Trigonal AgAuCu3In from first principles

AgAuCu3In was built from PdAuCu3In (P3m1; itself made from Cu2In by substitution) by replacing Pd by Ag, then rearranging the Ag and In atoms into a pattern of space group P-3m1.

The geometry is from r2SCAN (our DFT code, 500 eV cutoff) under symmetry constraints. Single-point runs followed with the hybrid HSE06 (our DFT code). Values from PBEsol (our DFT code) follow a separate relaxation.

Computing times, on virtual CPUs of a shared AMD EPYC server
Method | k-points | One run
r2SCAN (our DFT code) | 9×9×3 | 92 s on 1 CPU
r2SCAN (VASP) | 9×9×3 | not given
PBEsol (our DFT code) | 9×9×3 | 49 s on 1 CPU
OFR2 (VASP) | 9×9×3 | not given
r2SCAN+D3(BJ)-ATM+SOC (our DFT code) | 9×9×3 | 60 s on 4 CPUs
HSE06 (our DFT code) | 9×9×3 | 68 s on 12 CPUs
HISS (our DFT code) | 9×9×3 | 78 s on 12 CPUs
One run is the wall time to compute the 12-atom cell from scratch, at fixed geometry with those k-points, plus any analysis of its bands, orbitals and charges, which differs between methods.

A machine-learned potential finds that this structure, once disturbed, distorts and gains at least 13 meV per atom. HSE06 tends to make a metal's bands too wide and its moments too large, so a GGA is often nearer to measurement. The density of states is a broadened average over interpolated bands, and can be 20% or more from the value at the Fermi level itself.

The crystal is trigonal (P-3m1). Its primitive cell in fractional coordinates:
a, b, c = 4.391, 4.391, 10.762 Å; α, β, γ = 90°, 90°, 120°
Cu 0 0 0.0069
Cu 0 0 0.501
Cu 0.6667 0.3333 0.1748
Cu 0.6667 0.3333 0.6718
Cu 0.3333 0.6667 0.3331
Cu 0.3333 0.6667 0.8361
Ag 0.3333 0.6667 0.0884
Ag 0.6667 0.3333 0.4195
In 0.3333 0.6667 0.5836
In 0.6667 0.3333 0.9243
Au 0 0 0.2539
Au 0 0 0.7539

Formation energy (eV/atom): r2SCAN gives −0.002, PBEsol gives −0.007
Volume per atom (Å³): r2SCAN gives 14.98, PBEsol gives 14.67
Bulk modulus (GPa): PBEsol gives 138
Density of states within 0.4 eV of E_F (states/eV per atom): r2SCAN gives 0.29, HSE06 gives 0.24, PBEsol gives 0.30

It has no band gap in r2SCAN. It has none in HSE06 or HISS either.

At 0 K, PBEsol finds no imaginary vibration at the zone centre, though the machine-learned potential PET-OMat-S finds it unstable, with imaginary vibration in a supercell of 48 atoms (down to 29i cm⁻¹). In r2SCAN another ordering, of space group P3m1, lies 4 meV/atom lower.